Crystal record: Na2CuPS4 (I-4)

This crystal was built from Ag2CuPS4 (I-4) by replacing Ag by Na.

Method
r2SCAN: meta-GGA DFT (our DFT code), gave the structure
HSE06: hybrid DFT (VASP), at the r2SCAN geometry
PBEsol: plane-wave DFT (our DFT code), relaxed for itself

Computing times, on virtual CPUs of a shared AMD EPYC server
Method | k-points | One run
r2SCAN (our DFT code) | 6×6×6 | 73 s on 1 CPU
PBEsol (our DFT code) | 6×6×6 | 34 s on 1 CPU
SCAN+rVV10 (VASP) | 6×6×6 | not given
DD-RSH-CAM (VASP) | 3×3×3 | not given
HSE06 (VASP) | 3×3×3 | not given
One run is the wall time to compute the 8-atom cell from scratch, at fixed geometry with those k-points, plus any analysis of its bands, orbitals and charges, which differs between methods. One run of DD-RSH-CAM (VASP) leaves out the run for its permittivity. Semilocal runs correct the energies, forces and stresses of HSE06 (VASP) for a coarse k-mesh, and a single run's time leaves them out.

The cell's proportions changed by 47% as it relaxed. The formation energy's elemental references include orthorhombic P and the S8 molecule. The HSE06 k-mesh is coarse, which can put its gap about 0.05 eV off.

Properties
Property | r2SCAN | HSE06 | PBEsol
Band gap (eV) | 2.46 | 3.42 | 2.07
Formation energy (eV/atom) | −0.827 | n/a | −0.704
Volume per atom (Å³) | 20.93 | n/a | 20.46
Mean static permittivity | 13.1 | n/a | 14.3
Harmonic-mean electron mass (m_e) | 1.708 | n/a | 0.309
Harmonic-mean hole mass (m_e) | n/a | 1.58 | n/a

In r2SCAN the gap is indirect; the valence edge is mainly S p and Cu d. The hybrid DD-RSH-CAM in the program VASP disagrees on the band gap, giving 4.31 eV.

Stability
At 0 K, r2SCAN finds no imaginary vibration at the zone centre, though PBEsol finds almost no stiffness against one strain.

Structure
The crystal is tetragonal (I-4). Its primitive cell in fractional coordinates:
a, b, c = 6.097, 6.097, 6.097 Å; α, β, γ = 116.66°, 116.66°, 95.9°
P 0.75 0.25 0.5
S 0.4504 0.8964 0.1207
S 0.1036 0.2243 0.554
S 0.7757 0.3297 0.8793
S 0.6703 0.5496 0.446
Cu 0.5 0.5 0
Na 0 0 0
Na 0.25 0.75 0.5

Na has 4 S at 2.73 to 3.03 Å; Cu has 4 S at 2.29 Å; P has 4 S at 2.06 Å.